Relaxed structures: Cd3S2Se

Biaxial strain was applied to Cd3S2Se in the (0001) plane. Positive strain is tensile. Indices refer to the conventional cell of the ordered crystal (P3m1). On the cubic axes of the simpler crystal in which S and Se aren't told apart, (0001) is of the type {111}. The atoms and the rest of the lattice relaxed, so that the only stress is the imposed one.

Cd3S2Se (P3m1), -1% biaxial strain in the (0001) plane, relaxed in PBE (VASP):
{"group": "P3m1", "cell": {"a": 4.213, "c": 10.527}, "sites": [["Cd", "1a", 0, 0, 0.3255], ["Cd", "1b", "1/3", "2/3", 0.0011], ["Cd", "1c", "2/3", "1/3", 0.6776], ["S", "1b", "1/3", "2/3", 0.2451], ["S", "1c", "2/3", "1/3", 0.9208], ["Se", "1a", 0, 0, 0.5798]]}

Cd3S2Se (P3m1), -2% biaxial strain in the (0001) plane, relaxed in PBE (VASP):
{"group": "P3m1", "cell": {"a": 4.171, "c": 10.614}, "sites": [["Cd", "1a", 0, 0, 0.3269], ["Cd", "1b", "1/3", "2/3", 0.0024], ["Cd", "1c", "2/3", "1/3", 0.6788], ["S", "1b", "1/3", "2/3", 0.2439], ["S", "1c", "2/3", "1/3", 0.9195], ["Se", "1a", 0, 0, 0.5785]]}

Cd3S2Se (P3m1), -3% biaxial strain in the (0001) plane, relaxed in PBE (VASP):
{"group": "P3m1", "cell": {"a": 4.128, "c": 10.705}, "sites": [["Cd", "1a", 0, 0, 0.3283], ["Cd", "1b", "1/3", "2/3", 0.0037], ["Cd", "1c", "2/3", "1/3", 0.6801], ["S", "1b", "1/3", "2/3", 0.2426], ["S", "1c", "2/3", "1/3", 0.9181], ["Se", "1a", 0, 0, 0.5771]]}

Cd3S2Se (P3m1), -3% biaxial strain in the (0001) plane, other dimensions held, relaxed in PBE (VASP):
{"group": "P3m1", "cell": {"a": 4.128, "c": 10.438}, "sites": [["Cd", "1a", 0, 0, 0.3263], ["Cd", "1b", "1/3", "2/3", 0.0021], ["Cd", "1c", "2/3", "1/3", 0.6789], ["S", "1b", "1/3", "2/3", 0.2443], ["S", "1c", "2/3", "1/3", 0.9201], ["Se", "1a", 0, 0, 0.5783]]}
